Relaxed structures: Nb2O5

Biaxial strain was applied to Nb2O5 in the (001) plane. Positive strain is tensile. The atoms and the rest of the lattice relaxed, so that the only stress is the imposed one.

Nb2O5 (C2/m), relaxed in HISS (doubtful: the result may have an error that comes from the set-up or the analysis):
{"group": "C2/m", "cell": {"a": 28.523, "b": 3.776, "c": 17.572, "beta": 125.07}, "sites": [["Nb", "4i", 0.0207, 0, 0.3713], ["Nb", "4i", 0.0615, 0, 0.1014], ["Nb", "4i", 0.0753, 0, 0.9025], ["Nb", "4i", 0.1121, 0, 0.6333], ["Nb", "4i", 0.155, 0, 0.3715], ["Nb", "4i", 0.1585, 0.5, 0.1006], ["Nb", "4i", 0.2078, 0, 0.9023], ["Nb", "4i", 0.2476, 0, 0.6327], ["O", "4i", 0.0149, 0, 0.9405], ["O", "4i", 0.0193, 0.5, 0.3533], ["O", "4i", 0.0255, 0, 0.7835], ["O", "4i", 0.0513, 0, 0.6456], ["O", "4i", 0.0664, 0, 0.5005], ["O", "4i", 0.0749, 0.5, 0.089], ["O", "4i", 0.0889, 0.5, 0.9454], ["O", "4i", 0.0917, 0, 0.367], ["O", "4i", 0.1019, 0, 0.223], ["O", "4i", 0.1234, 0.5, 0.6443], ["O", "4i", 0.13, 0, 0.0745], ["O", "4i", 0.1449, 0, 0.9141], ["O", "4i", 0.1684, 0, 0.7809], ["O", "4i", 0.1692, 0.5, 0.3599], ["O", "4i", 0.1882, 0, 0.6384], ["O", "4i", 0.1957, 0.5, 0.2232], ["O", "4i", 0.2073, 0, 0.5011], ["O", "4i", 0.2149, 0.5, 0.0863], ["O", "4i", 0.2265, 0.5, 0.9388], ["O", "4i", 0.23, 0, 0.3586]]}

Nb2O5 (C2/m), -2% biaxial strain in the (001) plane, relaxed in HSE06 (doubtful: the result may have an error that comes from the set-up or the analysis):
{"group": "C2/m", "cell": {"a": 28.08, "b": 3.709, "c": 17.659, "beta": 124.36}, "sites": [["Nb", "4i", 0.021, 0, 0.3744], ["Nb", "4i", 0.0614, 0, 0.1058], ["Nb", "4i", 0.0732, 0, 0.8995], ["Nb", "4i", 0.1118, 0, 0.6341], ["Nb", "4i", 0.1555, 0, 0.3741], ["Nb", "4i", 0.1588, 0.5, 0.1032], ["Nb", "4i", 0.2076, 0, 0.8998], ["Nb", "4i", 0.2473, 0, 0.6321], ["O", "4i", 0.0163, 0, 0.9425], ["O", "4i", 0.0201, 0.5, 0.3533], ["O", "4i", 0.022, 0, 0.7821], ["O", "4i", 0.0555, 0, 0.6582], ["O", "4i", 0.0602, 0, 0.5018], ["O", "4i", 0.0753, 0.5, 0.0919], ["O", "4i", 0.0886, 0.5, 0.9464], ["O", "4i", 0.0933, 0, 0.3758], ["O", "4i", 0.0991, 0, 0.2262], ["O", "4i", 0.1255, 0.5, 0.6445], ["O", "4i", 0.1299, 0, 0.0783], ["O", "4i", 0.1431, 0, 0.9087], ["O", "4i", 0.1684, 0.5, 0.3582], ["O", "4i", 0.1711, 0, 0.7794], ["O", "4i", 0.1848, 0, 0.6314], ["O", "4i", 0.199, 0.5, 0.2257], ["O", "4i", 0.2093, 0, 0.5016], ["O", "4i", 0.213, 0.5, 0.082], ["O", "4i", 0.2273, 0.5, 0.9388], ["O", "4i", 0.2292, 0, 0.3576]]}

Nb2O5 (C2/m), -2% biaxial strain in the (001) plane, relaxed in PBEsol (doubtful: the result may have an error that comes from the set-up or the analysis):
{"group": "C2/m", "cell": {"a": 28.096, "b": 3.722, "c": 17.632, "beta": 124.38}, "sites": [["Nb", "4i", 0.02, 0, 0.3725], ["Nb", "4i", 0.0613, 0, 0.1045], ["Nb", "4i", 0.0731, 0, 0.8998], ["Nb", "4i", 0.1115, 0, 0.6331], ["Nb", "4i", 0.1553, 0, 0.3731], ["Nb", "4i", 0.1581, 0.5, 0.1019], ["Nb", "4i", 0.208, 0, 0.9], ["Nb", "4i", 0.2476, 0, 0.632], ["O", "4i", 0.0169, 0, 0.9438], ["O", "4i", 0.0202, 0.5, 0.3523], ["O", "4i", 0.0208, 0, 0.7812], ["O", "4i", 0.057, 0, 0.6624], ["O", "4i", 0.0584, 0, 0.5011], ["O", "4i", 0.0751, 0.5, 0.0911], ["O", "4i", 0.0882, 0.5, 0.9462], ["O", "4i", 0.0936, 0, 0.377], ["O", "4i", 0.0993, 0, 0.2263], ["O", "4i", 0.1253, 0.5, 0.6436], ["O", "4i", 0.1293, 0, 0.0769], ["O", "4i", 0.1429, 0, 0.9082], ["O", "4i", 0.168, 0.5, 0.3569], ["O", "4i", 0.172, 0, 0.7788], ["O", "4i", 0.1839, 0, 0.6299], ["O", "4i", 0.1992, 0.5, 0.2255], ["O", "4i", 0.2106, 0, 0.5014], ["O", "4i", 0.2122, 0.5, 0.0794], ["O", "4i", 0.2278, 0.5, 0.939], ["O", "4i", 0.2287, 0, 0.3562]]}

Nb2O5 (C2/m), -2% biaxial strain in the (001) plane, relaxed in r2SCAN (doubtful: the result may have an error that comes from the set-up or the analysis):
{"group": "C2/m", "cell": {"a": 28.178, "b": 3.724, "c": 17.689, "beta": 124.39}, "sites": [["Nb", "4i", 0.0203, 0, 0.3735], ["Nb", "4i", 0.0613, 0, 0.1055], ["Nb", "4i", 0.0728, 0, 0.8989], ["Nb", "4i", 0.1113, 0, 0.6334], ["Nb", "4i", 0.1553, 0, 0.3738], ["Nb", "4i", 0.1587, 0.5, 0.1026], ["Nb", "4i", 0.2078, 0, 0.8993], ["Nb", "4i", 0.247, 0, 0.6315], ["O", "4i", 0.0167, 0, 0.9433], ["O", "4i", 0.0201, 0, 0.7811], ["O", "4i", 0.0202, 0.5, 0.353], ["O", "4i", 0.0571, 0, 0.6627], ["O", "4i", 0.0576, 0, 0.5014], ["O", "4i", 0.0754, 0.5, 0.092], ["O", "4i", 0.0882, 0.5, 0.9457], ["O", "4i", 0.0944, 0, 0.3797], ["O", "4i", 0.0986, 0, 0.2267], ["O", "4i", 0.125, 0.5, 0.6437], ["O", "4i", 0.1298, 0, 0.0777], ["O", "4i", 0.1422, 0, 0.9059], ["O", "4i", 0.1678, 0.5, 0.3571], ["O", "4i", 0.1729, 0, 0.7787], ["O", "4i", 0.1829, 0, 0.6272], ["O", "4i", 0.2002, 0.5, 0.2259], ["O", "4i", 0.2109, 0, 0.5014], ["O", "4i", 0.2118, 0.5, 0.0786], ["O", "4i", 0.2275, 0.5, 0.9385], ["O", "4i", 0.2291, 0, 0.3567]]}

Nb2O5 (C2/m), -2% biaxial strain in the (001) plane, relaxed in HISS (doubtful: the result may have an error that comes from the set-up or the analysis):
{"group": "C2/m", "cell": {"a": 27.952, "b": 3.701, "c": 17.561, "beta": 124.33}, "sites": [["Nb", "4i", 0.0207, 0, 0.3735], ["Nb", "4i", 0.0615, 0, 0.1053], ["Nb", "4i", 0.0731, 0, 0.8997], ["Nb", "4i", 0.1118, 0, 0.6337], ["Nb", "4i", 0.1555, 0, 0.374], ["Nb", "4i", 0.1586, 0.5, 0.1025], ["Nb", "4i", 0.2077, 0, 0.9001], ["Nb", "4i", 0.2475, 0, 0.6324], ["O", "4i", 0.0165, 0, 0.9431], ["O", "4i", 0.0202, 0.5, 0.3529], ["O", "4i", 0.0219, 0, 0.7823], ["O", "4i", 0.0556, 0, 0.6583], ["O", "4i", 0.0603, 0, 0.5014], ["O", "4i", 0.0752, 0.5, 0.0917], ["O", "4i", 0.0886, 0.5, 0.9467], ["O", "4i", 0.0933, 0, 0.3751], ["O", "4i", 0.0994, 0, 0.2258], ["O", "4i", 0.1253, 0.5, 0.6444], ["O", "4i", 0.1298, 0, 0.078], ["O", "4i", 0.1432, 0, 0.9097], ["O", "4i", 0.1685, 0.5, 0.3584], ["O", "4i", 0.1711, 0, 0.7798], ["O", "4i", 0.1853, 0, 0.6326], ["O", "4i", 0.1984, 0.5, 0.225], ["O", "4i", 0.2093, 0, 0.5017], ["O", "4i", 0.213, 0.5, 0.0819], ["O", "4i", 0.2272, 0.5, 0.9389], ["O", "4i", 0.2291, 0, 0.3575]]}

Nb2O5 (C2/m), -1% biaxial strain in the (001) plane, relaxed in HSE06 (doubtful: the result may have an error that comes from the set-up or the analysis):
{"group": "C2/m", "cell": {"a": 28.367, "b": 3.747, "c": 17.665, "beta": 124.72}, "sites": [["Nb", "4i", 0.0209, 0, 0.3727], ["Nb", "4i", 0.0615, 0, 0.1036], ["Nb", "4i", 0.0743, 0, 0.9011], ["Nb", "4i", 0.1122, 0, 0.6337], ["Nb", "4i", 0.1553, 0, 0.373], ["Nb", "4i", 0.1586, 0.5, 0.102], ["Nb", "4i", 0.2076, 0, 0.9011], ["Nb", "4i", 0.2476, 0, 0.6326], ["O", "4i", 0.0154, 0, 0.9409], ["O", "4i", 0.0197, 0.5, 0.3531], ["O", "4i", 0.0241, 0, 0.7828], ["O", "4i", 0.053, 0, 0.6506], ["O", "4i", 0.0639, 0, 0.5011], ["O", "4i", 0.0749, 0.5, 0.0901], ["O", "4i", 0.0887, 0.5, 0.9458], ["O", "4i", 0.0922, 0, 0.3704], ["O", "4i", 0.1009, 0, 0.2247], ["O", "4i", 0.1247, 0.5, 0.6447], ["O", "4i", 0.1299, 0, 0.0762], ["O", "4i", 0.1442, 0, 0.9121], ["O", "4i", 0.169, 0.5, 0.3595], ["O", "4i", 0.1693, 0, 0.7802], ["O", "4i", 0.1869, 0, 0.6358], ["O", "4i", 0.197, 0.5, 0.2245], ["O", "4i", 0.208, 0, 0.5015], ["O", "4i", 0.2143, 0.5, 0.0851], ["O", "4i", 0.2268, 0.5, 0.9387], ["O", "4i", 0.2297, 0, 0.3583]]}

Nb2O5 (C2/m), -1% biaxial strain in the (001) plane, relaxed in PBEsol (doubtful: the result may have an error that comes from the set-up or the analysis):
{"group": "C2/m", "cell": {"a": 28.382, "b": 3.76, "c": 17.65, "beta": 124.72}, "sites": [["Nb", "4i", 0.0202, 0, 0.3711], ["Nb", "4i", 0.0614, 0, 0.1025], ["Nb", "4i", 0.0743, 0, 0.9017], ["Nb", "4i", 0.1123, 0, 0.6332], ["Nb", "4i", 0.1553, 0, 0.372], ["Nb", "4i", 0.1579, 0.5, 0.1009], ["Nb", "4i", 0.2081, 0, 0.9016], ["Nb", "4i", 0.248, 0, 0.6326], ["O", "4i", 0.0159, 0, 0.9419], ["O", "4i", 0.0196, 0.5, 0.3522], ["O", "4i", 0.0232, 0, 0.7822], ["O", "4i", 0.0543, 0, 0.6543], ["O", "4i", 0.0627, 0, 0.5007], ["O", "4i", 0.0746, 0.5, 0.0894], ["O", "4i", 0.0884, 0.5, 0.9459], ["O", "4i", 0.0921, 0, 0.3708], ["O", "4i", 0.1012, 0, 0.2249], ["O", "4i", 0.1248, 0.5, 0.6443], ["O", "4i", 0.1294, 0, 0.0752], ["O", "4i", 0.1443, 0, 0.9124], ["O", "4i", 0.1687, 0.5, 0.3585], ["O", "4i", 0.1699, 0, 0.7797], ["O", "4i", 0.1865, 0, 0.6354], ["O", "4i", 0.1969, 0.5, 0.2244], ["O", "4i", 0.209, 0, 0.5014], ["O", "4i", 0.2137, 0.5, 0.0831], ["O", "4i", 0.2273, 0.5, 0.939], ["O", "4i", 0.2291, 0, 0.357]]}

Nb2O5 (C2/m), -1% biaxial strain in the (001) plane, relaxed in r2SCAN (doubtful: the result may have an error that comes from the set-up or the analysis):
{"group": "C2/m", "cell": {"a": 28.466, "b": 3.762, "c": 17.707, "beta": 124.72}, "sites": [["Nb", "4i", 0.0204, 0, 0.372], ["Nb", "4i", 0.0614, 0, 0.1035], ["Nb", "4i", 0.074, 0, 0.9009], ["Nb", "4i", 0.112, 0, 0.6334], ["Nb", "4i", 0.1552, 0, 0.3728], ["Nb", "4i", 0.1584, 0.5, 0.1014], ["Nb", "4i", 0.2078, 0, 0.901], ["Nb", "4i", 0.2476, 0, 0.6325], ["O", "4i", 0.0157, 0, 0.9415], ["O", "4i", 0.0197, 0.5, 0.3528], ["O", "4i", 0.0227, 0, 0.7821], ["O", "4i", 0.0544, 0, 0.6546], ["O", "4i", 0.062, 0, 0.5009], ["O", "4i", 0.0748, 0.5, 0.09], ["O", "4i", 0.0884, 0.5, 0.9455], ["O", "4i", 0.0927, 0, 0.3728], ["O", "4i", 0.1006, 0, 0.2252], ["O", "4i", 0.1245, 0.5, 0.6441], ["O", "4i", 0.1297, 0, 0.0757], ["O", "4i", 0.1438, 0, 0.9109], ["O", "4i", 0.1686, 0.5, 0.3588], ["O", "4i", 0.1704, 0, 0.7797], ["O", "4i", 0.1859, 0, 0.6338], ["O", "4i", 0.1974, 0.5, 0.2245], ["O", "4i", 0.2093, 0, 0.5016], ["O", "4i", 0.2135, 0.5, 0.0828], ["O", "4i", 0.2271, 0.5, 0.9388], ["O", "4i", 0.2294, 0, 0.3574]]}

Nb2O5 (C2/m), -1% biaxial strain in the (001) plane, relaxed in HISS (doubtful: the result may have an error that comes from the set-up or the analysis):
{"group": "C2/m", "cell": {"a": 28.238, "b": 3.738, "c": 17.57, "beta": 124.7}, "sites": [["Nb", "4i", 0.0208, 0, 0.3722], ["Nb", "4i", 0.0616, 0, 0.1032], ["Nb", "4i", 0.0742, 0, 0.9014], ["Nb", "4i", 0.1122, 0, 0.6335], ["Nb", "4i", 0.1554, 0, 0.3728], ["Nb", "4i", 0.1585, 0.5, 0.1015], ["Nb", "4i", 0.2076, 0, 0.9014], ["Nb", "4i", 0.2477, 0, 0.6329], ["O", "4i", 0.0157, 0, 0.9417], ["O", "4i", 0.0197, 0.5, 0.3529], ["O", "4i", 0.0241, 0, 0.7831], ["O", "4i", 0.0529, 0, 0.6505], ["O", "4i", 0.0643, 0, 0.5009], ["O", "4i", 0.0749, 0.5, 0.0899], ["O", "4i", 0.0888, 0.5, 0.9463], ["O", "4i", 0.0921, 0, 0.3695], ["O", "4i", 0.1011, 0, 0.2242], ["O", "4i", 0.1246, 0.5, 0.6448], ["O", "4i", 0.1299, 0, 0.076], ["O", "4i", 0.1444, 0, 0.9131], ["O", "4i", 0.1691, 0.5, 0.3595], ["O", "4i", 0.1692, 0, 0.7805], ["O", "4i", 0.1873, 0, 0.6369], ["O", "4i", 0.1965, 0.5, 0.2239], ["O", "4i", 0.208, 0, 0.5016], ["O", "4i", 0.2144, 0.5, 0.085], ["O", "4i", 0.2268, 0.5, 0.939], ["O", "4i", 0.2296, 0, 0.3582]]}

Nb2O5 (C2/m), +1% biaxial strain in the (001) plane, relaxed in HSE06 (doubtful: the result may have an error that comes from the set-up or the analysis):
{"group": "C2/m", "cell": {"a": 28.94, "b": 3.822, "c": 17.661, "beta": 125.47}, "sites": [["Nb", "4i", 0.0205, 0, 0.3705], ["Nb", "4i", 0.0613, 0, 0.0999], ["Nb", "4i", 0.0766, 0, 0.9035], ["Nb", "4i", 0.1117, 0, 0.6331], ["Nb", "4i", 0.1545, 0, 0.3705], ["Nb", "4i", 0.1584, 0.5, 0.1001], ["Nb", "4i", 0.2082, 0, 0.9028], ["Nb", "4i", 0.2472, 0, 0.6323], ["O", "4i", 0.014, 0, 0.9392], ["O", "4i", 0.0189, 0.5, 0.3541], ["O", "4i", 0.0264, 0, 0.7838], ["O", "4i", 0.0505, 0, 0.6433], ["O", "4i", 0.0672, 0, 0.5], ["O", "4i", 0.0748, 0.5, 0.0881], ["O", "4i", 0.089, 0.5, 0.9439], ["O", "4i", 0.0914, 0, 0.3658], ["O", "4i", 0.1026, 0, 0.2222], ["O", "4i", 0.1219, 0.5, 0.6434], ["O", "4i", 0.1301, 0, 0.0728], ["O", "4i", 0.1452, 0, 0.9134], ["O", "4i", 0.1685, 0, 0.7808], ["O", "4i", 0.1689, 0.5, 0.3601], ["O", "4i", 0.1884, 0, 0.6384], ["O", "4i", 0.1953, 0.5, 0.2228], ["O", "4i", 0.2069, 0, 0.5006], ["O", "4i", 0.215, 0.5, 0.0869], ["O", "4i", 0.2262, 0.5, 0.9383], ["O", "4i", 0.2307, 0, 0.3591]]}

Nb2O5 (C2/m), +1% biaxial strain in the (001) plane, relaxed in PBEsol (doubtful: the result may have an error that comes from the set-up or the analysis):
{"group": "C2/m", "cell": {"a": 28.956, "b": 3.836, "c": 17.656, "beta": 125.46}, "sites": [["Nb", "4i", 0.0198, 0, 0.369], ["Nb", "4i", 0.0612, 0, 0.0986], ["Nb", "4i", 0.0766, 0, 0.9043], ["Nb", "4i", 0.1123, 0, 0.6329], ["Nb", "4i", 0.1545, 0, 0.3695], ["Nb", "4i", 0.1577, 0.5, 0.099], ["Nb", "4i", 0.2087, 0, 0.9035], ["Nb", "4i", 0.2479, 0, 0.6325], ["O", "4i", 0.0144, 0, 0.9396], ["O", "4i", 0.0188, 0.5, 0.3531], ["O", "4i", 0.0259, 0, 0.7833], ["O", "4i", 0.0509, 0, 0.6444], ["O", "4i", 0.0674, 0, 0.4998], ["O", "4i", 0.0745, 0.5, 0.087], ["O", "4i", 0.0887, 0.5, 0.9441], ["O", "4i", 0.0911, 0, 0.3649], ["O", "4i", 0.1033, 0, 0.2223], ["O", "4i", 0.1226, 0.5, 0.6439], ["O", "4i", 0.1296, 0, 0.0722], ["O", "4i", 0.1456, 0, 0.9147], ["O", "4i", 0.1686, 0, 0.7805], ["O", "4i", 0.169, 0.5, 0.3596], ["O", "4i", 0.1884, 0, 0.6388], ["O", "4i", 0.1949, 0.5, 0.2227], ["O", "4i", 0.2076, 0, 0.5006], ["O", "4i", 0.2148, 0.5, 0.0858], ["O", "4i", 0.2264, 0.5, 0.9384], ["O", "4i", 0.2302, 0, 0.3581]]}

Nb2O5 (C2/m), +1% biaxial strain in the (001) plane, relaxed in r2SCAN (doubtful: the result may have an error that comes from the set-up or the analysis):
{"group": "C2/m", "cell": {"a": 29.041, "b": 3.838, "c": 17.715, "beta": 125.45}, "sites": [["Nb", "4i", 0.0201, 0, 0.3699], ["Nb", "4i", 0.0612, 0, 0.0997], ["Nb", "4i", 0.0763, 0, 0.9035], ["Nb", "4i", 0.112, 0, 0.633], ["Nb", "4i", 0.1544, 0, 0.3703], ["Nb", "4i", 0.1582, 0.5, 0.0996], ["Nb", "4i", 0.2083, 0, 0.9029], ["Nb", "4i", 0.2475, 0, 0.6325], ["O", "4i", 0.0143, 0, 0.9393], ["O", "4i", 0.0189, 0.5, 0.3538], ["O", "4i", 0.0256, 0, 0.7832], ["O", "4i", 0.0511, 0, 0.645], ["O", "4i", 0.0667, 0, 0.5001], ["O", "4i", 0.0745, 0.5, 0.0875], ["O", "4i", 0.0888, 0.5, 0.9439], ["O", "4i", 0.0914, 0, 0.3663], ["O", "4i", 0.1029, 0, 0.2227], ["O", "4i", 0.1223, 0.5, 0.6436], ["O", "4i", 0.1299, 0, 0.0725], ["O", "4i", 0.1452, 0, 0.9137], ["O", "4i", 0.1687, 0, 0.7806], ["O", "4i", 0.1689, 0.5, 0.36], ["O", "4i", 0.1881, 0, 0.6382], ["O", "4i", 0.1951, 0.5, 0.2228], ["O", "4i", 0.2076, 0, 0.5009], ["O", "4i", 0.2147, 0.5, 0.086], ["O", "4i", 0.2263, 0.5, 0.9383], ["O", "4i", 0.2304, 0, 0.3585]]}

Nb2O5 (C2/m), +1% biaxial strain in the (001) plane, relaxed in HISS (doubtful: the result may have an error that comes from the set-up or the analysis):
{"group": "C2/m", "cell": {"a": 28.808, "b": 3.814, "c": 17.574, "beta": 125.45}, "sites": [["Nb", "4i", 0.0206, 0, 0.3704], ["Nb", "4i", 0.0615, 0, 0.0997], ["Nb", "4i", 0.0764, 0, 0.9035], ["Nb", "4i", 0.1118, 0, 0.6331], ["Nb", "4i", 0.1547, 0, 0.3706], ["Nb", "4i", 0.1583, 0.5, 0.0996], ["Nb", "4i", 0.2082, 0, 0.903], ["Nb", "4i", 0.2475, 0, 0.6327], ["O", "4i", 0.0143, 0, 0.9397], ["O", "4i", 0.0191, 0.5, 0.3541], ["O", "4i", 0.0262, 0, 0.7839], ["O", "4i", 0.0504, 0, 0.6433], ["O", "4i", 0.0675, 0, 0.5], ["O", "4i", 0.0749, 0.5, 0.0881], ["O", "4i", 0.0891, 0.5, 0.9444], ["O", "4i", 0.0915, 0, 0.3654], ["O", "4i", 0.1028, 0, 0.2219], ["O", "4i", 0.1219, 0.5, 0.6436], ["O", "4i", 0.13, 0, 0.0728], ["O", "4i", 0.1452, 0, 0.9142], ["O", "4i", 0.1685, 0, 0.7812], ["O", "4i", 0.1691, 0.5, 0.3601], ["O", "4i", 0.1887, 0, 0.639], ["O", "4i", 0.195, 0.5, 0.2223], ["O", "4i", 0.207, 0, 0.5008], ["O", "4i", 0.215, 0.5, 0.0868], ["O", "4i", 0.2261, 0.5, 0.9386], ["O", "4i", 0.2304, 0, 0.3588]]}

Nb2O5 (C2/m), +2% biaxial strain in the (001) plane, relaxed in HSE06 (doubtful: the result may have an error that comes from the set-up or the analysis):
{"group": "C2/m", "cell": {"a": 29.226, "b": 3.86, "c": 17.674, "beta": 125.85}, "sites": [["Nb", "4i", 0.0207, 0, 0.3699], ["Nb", "4i", 0.061, 0, 0.0982], ["Nb", "4i", 0.0785, 0, 0.9043], ["Nb", "4i", 0.111, 0, 0.6331], ["Nb", "4i", 0.1541, 0, 0.3694], ["Nb", "4i", 0.158, 0.5, 0.0992], ["Nb", "4i", 0.2092, 0, 0.9033], ["Nb", "4i", 0.2469, 0, 0.632], ["O", "4i", 0.0132, 0, 0.9385], ["O", "4i", 0.0187, 0.5, 0.3551], ["O", "4i", 0.0274, 0, 0.7841], ["O", "4i", 0.05, 0, 0.6419], ["O", "4i", 0.0677, 0, 0.4995], ["O", "4i", 0.0751, 0.5, 0.0871], ["O", "4i", 0.0894, 0.5, 0.9427], ["O", "4i", 0.0911, 0, 0.3643], ["O", "4i", 0.1033, 0, 0.2212], ["O", "4i", 0.1205, 0.5, 0.6426], ["O", "4i", 0.1302, 0, 0.0711], ["O", "4i", 0.1459, 0, 0.9131], ["O", "4i", 0.1685, 0.5, 0.36], ["O", "4i", 0.1689, 0, 0.781], ["O", "4i", 0.1887, 0, 0.6382], ["O", "4i", 0.195, 0.5, 0.222], ["O", "4i", 0.2067, 0, 0.5], ["O", "4i", 0.2147, 0.5, 0.0868], ["O", "4i", 0.2261, 0.5, 0.938], ["O", "4i", 0.2311, 0, 0.3593]]}

Nb2O5 (C2/m), +2% biaxial strain in the (001) plane, relaxed in PBEsol (doubtful: the result may have an error that comes from the set-up or the analysis):
{"group": "C2/m", "cell": {"a": 29.243, "b": 3.874, "c": 17.667, "beta": 125.84}, "sites": [["Nb", "4i", 0.0195, 0, 0.3682], ["Nb", "4i", 0.061, 0, 0.0969], ["Nb", "4i", 0.0783, 0, 0.9052], ["Nb", "4i", 0.112, 0, 0.6327], ["Nb", "4i", 0.1541, 0, 0.3684], ["Nb", "4i", 0.1574, 0.5, 0.0982], ["Nb", "4i", 0.2095, 0, 0.9041], ["Nb", "4i", 0.2476, 0, 0.6322], ["O", "4i", 0.0136, 0, 0.9387], ["O", "4i", 0.0184, 0.5, 0.3538], ["O", "4i", 0.0269, 0, 0.7837], ["O", "4i", 0.0503, 0, 0.6426], ["O", "4i", 0.0681, 0, 0.4994], ["O", "4i", 0.0746, 0.5, 0.0862], ["O", "4i", 0.089, 0.5, 0.9429], ["O", "4i", 0.0909, 0, 0.3636], ["O", "4i", 0.1041, 0, 0.2213], ["O", "4i", 0.1213, 0.5, 0.6432], ["O", "4i", 0.1297, 0, 0.0707], ["O", "4i", 0.1461, 0, 0.9144], ["O", "4i", 0.1688, 0.5, 0.3596], ["O", "4i", 0.1689, 0, 0.7807], ["O", "4i", 0.1887, 0, 0.6387], ["O", "4i", 0.1945, 0.5, 0.222], ["O", "4i", 0.2074, 0, 0.5002], ["O", "4i", 0.2146, 0.5, 0.0858], ["O", "4i", 0.2263, 0.5, 0.938], ["O", "4i", 0.2306, 0, 0.3584]]}

Nb2O5 (C2/m), +2% biaxial strain in the (001) plane, relaxed in r2SCAN (doubtful: the result may have an error that comes from the set-up or the analysis):
{"group": "C2/m", "cell": {"a": 29.329, "b": 3.876, "c": 17.726, "beta": 125.84}, "sites": [["Nb", "4i", 0.0199, 0, 0.369], ["Nb", "4i", 0.061, 0, 0.098], ["Nb", "4i", 0.078, 0, 0.9044], ["Nb", "4i", 0.1116, 0, 0.6328], ["Nb", "4i", 0.154, 0, 0.3691], ["Nb", "4i", 0.1579, 0.5, 0.0989], ["Nb", "4i", 0.2091, 0, 0.9035], ["Nb", "4i", 0.2472, 0, 0.6321], ["O", "4i", 0.0135, 0, 0.9386], ["O", "4i", 0.0185, 0.5, 0.3543], ["O", "4i", 0.0267, 0, 0.7836], ["O", "4i", 0.0503, 0, 0.6429], ["O", "4i", 0.0676, 0, 0.4996], ["O", "4i", 0.0746, 0.5, 0.0866], ["O", "4i", 0.0891, 0.5, 0.9427], ["O", "4i", 0.0912, 0, 0.3647], ["O", "4i", 0.1037, 0, 0.2216], ["O", "4i", 0.121, 0.5, 0.6431], ["O", "4i", 0.13, 0, 0.071], ["O", "4i", 0.1458, 0, 0.9136], ["O", "4i", 0.1686, 0.5, 0.3599], ["O", "4i", 0.169, 0, 0.7807], ["O", "4i", 0.1884, 0, 0.6381], ["O", "4i", 0.1947, 0.5, 0.2221], ["O", "4i", 0.2074, 0, 0.5003], ["O", "4i", 0.2146, 0.5, 0.0861], ["O", "4i", 0.2261, 0.5, 0.938], ["O", "4i", 0.2309, 0, 0.3588]]}

Nb2O5 (C2/m), +2% biaxial strain in the (001) plane, relaxed in HISS (doubtful: the result may have an error that comes from the set-up or the analysis):
{"group": "C2/m", "cell": {"a": 29.094, "b": 3.852, "c": 17.586, "beta": 125.82}, "sites": [["Nb", "4i", 0.0209, 0, 0.3701], ["Nb", "4i", 0.0613, 0, 0.0982], ["Nb", "4i", 0.0779, 0, 0.9042], ["Nb", "4i", 0.111, 0, 0.6334], ["Nb", "4i", 0.1544, 0, 0.3696], ["Nb", "4i", 0.158, 0.5, 0.0988], ["Nb", "4i", 0.209, 0, 0.9037], ["Nb", "4i", 0.2473, 0, 0.6325], ["O", "4i", 0.0135, 0, 0.939], ["O", "4i", 0.019, 0.5, 0.3553], ["O", "4i", 0.0271, 0, 0.7841], ["O", "4i", 0.0499, 0, 0.642], ["O", "4i", 0.068, 0, 0.4997], ["O", "4i", 0.0751, 0.5, 0.0872], ["O", "4i", 0.0894, 0.5, 0.9432], ["O", "4i", 0.0913, 0, 0.364], ["O", "4i", 0.1035, 0, 0.2209], ["O", "4i", 0.1205, 0.5, 0.6428], ["O", "4i", 0.13, 0, 0.0712], ["O", "4i", 0.1457, 0, 0.9137], ["O", "4i", 0.1688, 0.5, 0.36], ["O", "4i", 0.1689, 0, 0.7814], ["O", "4i", 0.1891, 0, 0.6389], ["O", "4i", 0.1946, 0.5, 0.2216], ["O", "4i", 0.2068, 0, 0.5002], ["O", "4i", 0.2148, 0.5, 0.0867], ["O", "4i", 0.2261, 0.5, 0.9383], ["O", "4i", 0.2308, 0, 0.3591]]}

Nb2O5 (C2/m), +2% biaxial strain in the (001) plane, other dimensions held, relaxed in HSE06 (doubtful: the result may have an error that comes from the set-up or the analysis):
{"group": "C2/m", "cell": {"a": 29.226, "b": 3.86, "c": 17.779, "beta": 125.62}, "sites": [["Nb", "4i", 0.022, 0, 0.3717], ["Nb", "4i", 0.0611, 0, 0.0992], ["Nb", "4i", 0.0787, 0, 0.9042], ["Nb", "4i", 0.1106, 0, 0.6338], ["Nb", "4i", 0.1544, 0, 0.3699], ["Nb", "4i", 0.1582, 0.5, 0.1006], ["Nb", "4i", 0.2093, 0, 0.9029], ["Nb", "4i", 0.2467, 0, 0.6315], ["O", "4i", 0.0133, 0, 0.9387], ["O", "4i", 0.0192, 0.5, 0.3561], ["O", "4i", 0.0284, 0, 0.7848], ["O", "4i", 0.0496, 0, 0.6411], ["O", "4i", 0.0677, 0, 0.4998], ["O", "4i", 0.0753, 0.5, 0.0881], ["O", "4i", 0.0898, 0.5, 0.9434], ["O", "4i", 0.0911, 0, 0.3644], ["O", "4i", 0.1029, 0, 0.2214], ["O", "4i", 0.1204, 0.5, 0.6425], ["O", "4i", 0.1304, 0, 0.0724], ["O", "4i", 0.1463, 0, 0.9133], ["O", "4i", 0.1686, 0.5, 0.3605], ["O", "4i", 0.1687, 0, 0.7811], ["O", "4i", 0.1887, 0, 0.6377], ["O", "4i", 0.1956, 0.5, 0.2228], ["O", "4i", 0.206, 0, 0.4996], ["O", "4i", 0.2147, 0.5, 0.0875], ["O", "4i", 0.2263, 0.5, 0.9381], ["O", "4i", 0.2312, 0, 0.3603]]}
